Relaxed structures: TaPt

A uniaxial stress strained TaPt along [001]. Positive strain is tensile. The atoms and the rest of the lattice relaxed, so that the only stress is the imposed one.

TaPt (Pmma), relaxed in OFR2 (VASP):
{"group": "Pmma", "cell": {"a": 4.625, "b": 2.782, "c": 4.981}, "sites": [["Pt", "2f", 0.25, 0.5, 0.3232], ["Ta", "2e", 0.25, 0, 0.8186]]}

TaPt (Pmma), relaxed in vdW-DF2 (SIESTA):
{"group": "Pmma", "cell": {"a": 4.768, "b": 2.886, "c": 5.138}, "sites": [["Pt", "2f", 0.25, 0.5, 0.3205], ["Ta", "2e", 0.25, 0, 0.8195]]}

TaPt (Pmma), -2% uniaxial strain along [001], relaxed in r2SCAN (our DFT code):
{"group": "Pmma", "cell": {"a": 4.678, "b": 2.801, "c": 4.9}, "sites": [["Pt", "2f", 0.25, 0.5, 0.3214], ["Ta", "2e", 0.25, 0, 0.8166]]}

TaPt (Pmma), -2% uniaxial strain along [001], relaxed in PBEsol (our DFT code):
{"group": "Pmma", "cell": {"a": 4.644, "b": 2.793, "c": 4.876}, "sites": [["Pt", "2f", 0.25, 0.5, 0.3223], ["Ta", "2e", 0.25, 0, 0.8178]]}

TaPt (Pmma), -2% uniaxial strain along [001], relaxed in HSE06 (our DFT code):
{"group": "Pmma", "cell": {"a": 4.67, "b": 2.782, "c": 4.908}, "sites": [["Pt", "2f", 0.25, 0.5, 0.3217], ["Ta", "2e", 0.25, 0, 0.816]]}

TaPt (Pmma), -1% uniaxial strain along [001], relaxed in r2SCAN (our DFT code):
{"group": "Pmma", "cell": {"a": 4.662, "b": 2.794, "c": 4.95}, "sites": [["Pt", "2f", 0.25, 0.5, 0.3221], ["Ta", "2e", 0.25, 0, 0.8173]]}

TaPt (Pmma), -1% uniaxial strain along [001], relaxed in PBEsol (our DFT code):
{"group": "Pmma", "cell": {"a": 4.629, "b": 2.786, "c": 4.926}, "sites": [["Pt", "2f", 0.25, 0.5, 0.3231], ["Ta", "2e", 0.25, 0, 0.8185]]}

TaPt (Pmma), -1% uniaxial strain along [001], relaxed in HSE06 (our DFT code):
{"group": "Pmma", "cell": {"a": 4.656, "b": 2.776, "c": 4.958}, "sites": [["Pt", "2f", 0.25, 0.5, 0.3224], ["Ta", "2e", 0.25, 0, 0.8166]]}

TaPt (Pmma), +1% uniaxial strain along [001], relaxed in r2SCAN (our DFT code):
{"group": "Pmma", "cell": {"a": 4.63, "b": 2.783, "c": 5.05}, "sites": [["Pt", "2f", 0.25, 0.5, 0.3238], ["Ta", "2e", 0.25, 0, 0.8187]]}

TaPt (Pmma), +1% uniaxial strain along [001], relaxed in PBEsol (our DFT code):
{"group": "Pmma", "cell": {"a": 4.598, "b": 2.773, "c": 5.025}, "sites": [["Pt", "2f", 0.25, 0.5, 0.3248], ["Ta", "2e", 0.25, 0, 0.8198]]}

TaPt (Pmma), +1% uniaxial strain along [001], relaxed in HSE06 (our DFT code):
{"group": "Pmma", "cell": {"a": 4.628, "b": 2.764, "c": 5.058}, "sites": [["Pt", "2f", 0.25, 0.5, 0.3242], ["Ta", "2e", 0.25, 0, 0.8177]]}

TaPt (Pmma), +2% uniaxial strain along [001], relaxed in r2SCAN (our DFT code):
{"group": "Pmma", "cell": {"a": 4.614, "b": 2.778, "c": 5.1}, "sites": [["Pt", "2f", 0.25, 0.5, 0.3246], ["Ta", "2e", 0.25, 0, 0.8194]]}

TaPt (Pmma), +2% uniaxial strain along [001], relaxed in PBEsol (our DFT code):
{"group": "Pmma", "cell": {"a": 4.584, "b": 2.767, "c": 5.075}, "sites": [["Pt", "2f", 0.25, 0.5, 0.3255], ["Ta", "2e", 0.25, 0, 0.8205]]}

TaPt (Pmma), +2% uniaxial strain along [001], relaxed in OFR2 (VASP):
{"group": "Pmma", "cell": {"a": 4.593, "b": 2.771, "c": 5.08}, "sites": [["Pt", "2f", 0.25, 0.5, 0.3249], ["Ta", "2e", 0.25, 0, 0.82]]}

TaPt (Pmma), +2% uniaxial strain along [001], relaxed in r2SCAN+SOC (our DFT code):
{"group": "Pmma", "cell": {"a": 4.61, "b": 2.776, "c": 5.095}, "sites": [["Pt", "2f", 0.25, 0.5, 0.3242], ["Ta", "2e", 0.25, 0, 0.8194]]}

TaPt (Pmma), +2% uniaxial strain along [001], relaxed in HSE06 (our DFT code):
{"group": "Pmma", "cell": {"a": 4.614, "b": 2.758, "c": 5.108}, "sites": [["Pt", "2f", 0.25, 0.5, 0.3256], ["Ta", "2e", 0.25, 0, 0.8183]]}

TaPt (Pmma), +2% uniaxial strain along [001], relaxed in vdW-DF2 (SIESTA):
{"group": "Pmma", "cell": {"a": 4.734, "b": 2.873, "c": 5.24}, "sites": [["Pt", "2f", 0.25, 0.5, 0.322], ["Ta", "2e", 0.25, 0, 0.8213]]}

TaPt (Pmma), +2% uniaxial strain along [001], other dimensions held, relaxed in r2SCAN (our DFT code):
{"group": "Pmma", "cell": {"a": 4.646, "b": 2.788, "c": 5.1}, "sites": [["Pt", "2f", 0.25, 0.5, 0.3239], ["Ta", "2e", 0.25, 0, 0.8185]]}

TaPt (Pmma), +2% uniaxial strain along [001], other dimensions held, relaxed in PBEsol (our DFT code):
{"group": "Pmma", "cell": {"a": 4.613, "b": 2.779, "c": 5.075}, "sites": [["Pt", "2f", 0.25, 0.5, 0.3249], ["Ta", "2e", 0.25, 0, 0.8198]]}

TaPt (Pmma), +2% uniaxial strain along [001], other dimensions held, relaxed in HSE06 (our DFT code):
{"group": "Pmma", "cell": {"a": 4.641, "b": 2.77, "c": 5.108}, "sites": [["Pt", "2f", 0.25, 0.5, 0.3245], ["Ta", "2e", 0.25, 0, 0.8174]]}
